Relaxed structures: HfZrAg

In HfZrAg, one Zr atom in 9 was replaced by Na or Ti. All runs used one cell of 27 atoms, in which the atoms and the lattice relaxed.

HfZrAg (I4mm), relaxed in HSEsol:
{"group": "I4mm", "cell": {"a": 3.215, "c": 11.893}, "sites": [["Ag", "2a", 0, 0, 0.66], ["Hf", "2a", 0, 0, 0.0004], ["Zr", "2a", 0, 0, 0.3285]]}

HfZrAg (I4mm), relaxed in HSE06:
{"group": "I4mm", "cell": {"a": 3.244, "c": 12.035}, "sites": [["Ag", "2a", 0, 0, 0.6602], ["Hf", "2a", 0, 0, 0.9997], ["Zr", "2a", 0, 0, 0.329]]}

Na substituting for Zr in HfZrAg (I4mm), 1 in 9, relaxed in r2SCAN:
{"group": "I4mm", "cell": {"a": 9.63, "c": 12.157}, "sites": [["Ag", "2a", 0, 0, 0.3235], ["Ag", "8c", 0.1753, 0.1753, 0.8256], ["Ag", "8d", 0, 0.331, 0.3282], ["Hf", "2a", 0, 0, 0.6732], ["Hf", "8c", 0.1658, 0.1658, 0.1658], ["Hf", "8d", 0, 0.3344, 0.6688], ["Na", "2a", 0, 0, 0.9693], ["Zr", "8c", 0.1651, 0.1651, 0.4993], ["Zr", "8d", 0, 0.3342, 0.9958]]}

Na substituting for Zr in HfZrAg (I4mm), 1 in 9, relaxed in PBEsol:
{"group": "I4mm", "cell": {"a": 9.549, "c": 11.995}, "sites": [["Ag", "2a", 0, 0, 0.3235], ["Ag", "8c", 0.1761, 0.1761, 0.8261], ["Ag", "8d", 0, 0.3298, 0.3286], ["Hf", "2a", 0, 0, 0.6748], ["Hf", "8c", 0.1658, 0.1658, 0.1652], ["Hf", "8d", 0, 0.3347, 0.6693], ["Na", "2a", 0, 0, 0.9691], ["Zr", "8c", 0.1648, 0.1648, 0.499], ["Zr", "8d", 0, 0.3347, 0.9948]]}

Na substituting for Zr in HfZrAg (I4mm), 1 in 9, relaxed in HSE06:
{"group": "I4mm", "cell": {"a": 9.65, "c": 12.265}, "sites": [["Ag", "2a", 0, 0, 0.3243], ["Ag", "8c", 0.1746, 0.1746, 0.8265], ["Ag", "8d", 0, 0.3321, 0.3292], ["Hf", "2a", 0, 0, 0.6697], ["Hf", "8c", 0.1661, 0.1661, 0.1649], ["Hf", "8d", 0, 0.3341, 0.6667], ["Na", "2a", 0, 0, 0.9714], ["Zr", "8c", 0.1653, 0.1653, 0.4996], ["Zr", "8d", 0, 0.3344, 0.9968]]}

Ti substituting for Zr in HfZrAg (I4mm), 1 in 9, relaxed in r2SCAN:
{"group": "I4mm", "cell": {"a": 9.663, "c": 11.952}, "sites": [["Ag", "2a", 0, 0, 0.3261], ["Ag", "8c", 0.1615, 0.1615, 0.8285], ["Ag", "8d", 0, 0.3356, 0.3259], ["Hf", "2a", 0, 0, 0.6655], ["Hf", "8c", 0.1663, 0.1663, 0.1676], ["Hf", "8d", 0, 0.3332, 0.6662], ["Ti", "2a", 0, 0, 0.005], ["Zr", "8c", 0.167, 0.167, 0.4932], ["Zr", "8d", 0, 0.33, 0.9945]]}

Ti substituting for Zr in HfZrAg (I4mm), 1 in 9, relaxed in PBEsol:
{"group": "I4mm", "cell": {"a": 9.565, "c": 11.838}, "sites": [["Ag", "2a", 0, 0, 0.3269], ["Ag", "8c", 0.1613, 0.1613, 0.829], ["Ag", "8d", 0, 0.3358, 0.3264], ["Hf", "2a", 0, 0, 0.6647], ["Hf", "8c", 0.1663, 0.1663, 0.1675], ["Hf", "8d", 0, 0.3328, 0.6661], ["Ti", "2a", 0, 0, 0.0041], ["Zr", "8c", 0.1672, 0.1672, 0.4927], ["Zr", "8d", 0, 0.3302, 0.9943]]}

Ti substituting for Zr in HfZrAg (I4mm), 1 in 9, relaxed in HSEsol:
{"group": "I4mm", "cell": {"a": 9.6, "c": 11.879}, "sites": [["Ag", "2a", 0, 0, 0.3272], ["Ag", "8c", 0.1614, 0.1614, 0.8292], ["Ag", "8d", 0, 0.3357, 0.3268], ["Hf", "2a", 0, 0, 0.6649], ["Hf", "8c", 0.1662, 0.1662, 0.1669], ["Hf", "8d", 0, 0.3334, 0.6652], ["Ti", "2a", 0, 0, 0.0056], ["Zr", "8c", 0.167, 0.167, 0.4932], ["Zr", "8d", 0, 0.3297, 0.9943]]}

Ti substituting for Zr in HfZrAg (I4mm), 1 in 9, relaxed in HSE06:
{"group": "I4mm", "cell": {"a": 9.687, "c": 12.027}, "sites": [["Ag", "2a", 0, 0, 0.3274], ["Ag", "8c", 0.1617, 0.1617, 0.8292], ["Ag", "8d", 0, 0.3355, 0.3269], ["Hf", "2a", 0, 0, 0.6643], ["Hf", "8c", 0.1662, 0.1662, 0.1662], ["Hf", "8d", 0, 0.3334, 0.6645], ["Ti", "2a", 0, 0, 0.0063], ["Zr", "8c", 0.167, 0.167, 0.4938], ["Zr", "8d", 0, 0.3297, 0.9948]]}
